Relaxed structures: Co3Ga2Al

In Co3Ga2Al, every Ga atom was replaced by Zn, In or Pb. Each began in the structure of Co3Ga2Al, and the atoms and the lattice relaxed within its symmetry.

Co3Ga2Al (I4/mmm), relaxed in PBEsol (VASP):
{"group": "I4/mmm", "cell": {"a": 4.003, "c": 17.039}, "sites": [["Al", "4e", 0, 0, 0.4171], ["Co", "4c", 0, 0.5, 0], ["Co", "8g", 0, 0.5, 0.1668], ["Ga", "4e", 0, 0, 0.0834], ["Ga", "4e", 0, 0, 0.2507]]}

Co3Pb2Al (I4/mmm), held on the lattice of Co3Ga2Al, spin-polarized, relaxed in PBEsol (VASP):
{"group": "I4/mmm", "cell": {"a": 4.003, "c": 17.038}, "sites": [["Al", "4e", 0, 0, 0.4225], ["Co", "4c", 0, 0.5, 0], ["Co", "8g", 0, 0.5, 0.1591], ["Pb", "4e", 0, 0, 0.0823], ["Pb", "4e", 0, 0, 0.2548]]}
